AgInOSe (Pmm2)

This crystal was built from AgAlOSe (P2; itself made from CuO by substitution) by replacing Al by In.

VASP relaxed the cell in PBE+D3(BJ), with PBE PAW potentials (O, Se, Ag, In_d), a 520 eV cutoff, Gaussian smearing of 0.1 eV.

Computing times, on virtual CPUs of a shared server
Method | k-points | One run
PBE+D3(BJ) (VASP) | 7×6×13 | 4.5 min on 1 CPU
r2SCAN+D3(BJ) (VASP) | 7×6×13 | 3.7 min on 4 CPUs
One run is the wall time to compute the 4-atom cell from scratch, at fixed geometry with those k-points, plus any analysis of its bands, orbitals and charges, which differs between methods.

The cell's proportions changed by 32% as it relaxed. A machine-learned potential finds that this structure, once disturbed, distorts and gains at least 303 meV per atom. The density of states is a broadened average over interpolated bands, and can be 20% or more from the value at the Fermi level itself. The Fermi velocity is from interpolated bands, which at times puts it 10 to 20% too low.

The crystal is orthorhombic (Pmm2). Its primitive cell in extended XYZ format, in Å:
4
Lattice="4.613 0 0.2351 0 6.1928 0 -0.1765 0 3.4636" pbc="T T T"
O 2.218 5.239 1.849
In 2.307 0.154 0.118
Se 2.218 2.436 1.849
Ag -0.088 1.46 1.732

Method | Formation energy (eV/atom) | Volume per atom (Å³) | Density of states at E_F (states/eV per atom) | Mean Fermi velocity (10⁵ m/s)
PBE+D3(BJ) | −0.163 | 24.80 | 0.23 | 4.1

It has no band gap in PBE+D3(BJ).